Relaxed structures: Fe2Pt3PdNi2

Superlattices of Fe2Pt3PdNi2 and Co2Pt3PdNi2 were built with (001) interfaces. Each has n planes of Fe and then n of Co, and n was varied. Indices refer to the conventional cell of the ordered crystal (Pmm2). Each stands free: its atoms and lattice relaxed, so the two kinds of layer share one in-plane lattice. The two pure crystals are given unstrained, in the same structure.

FeCoPt3PdNi2 (Pmm2), 2 + 2 superlattice, spin-polarized, relaxed in PBE (VASP):
{"group": "Pmm2", "cell": {"a": 3.756, "b": 3.834, "c": 15.054}, "sites": [["Co", "1a", 0, 0, 0.0055], ["Co", "1a", 0, 0, 0.2454], ["Fe", "1a", 0, 0, 0.5012], ["Fe", "1a", 0, 0, 0.7484], ["Ni", "1b", 0, 0.5, 0.1291], ["Ni", "1b", 0, 0.5, 0.6294], ["Ni", "1d", 0.5, 0.5, 0.2461], ["Ni", "1d", 0.5, 0.5, 0.7475], ["Pd", "1b", 0, 0.5, 0.3678], ["Pd", "1b", 0, 0.5, 0.871], ["Pt", "1c", 0.5, 0, 0.131], ["Pt", "1c", 0.5, 0, 0.3692], ["Pt", "1c", 0.5, 0, 0.6308], ["Pt", "1c", 0.5, 0, 0.8704], ["Pt", "1d", 0.5, 0.5, 0.0043], ["Pt", "1d", 0.5, 0.5, 0.503]]}
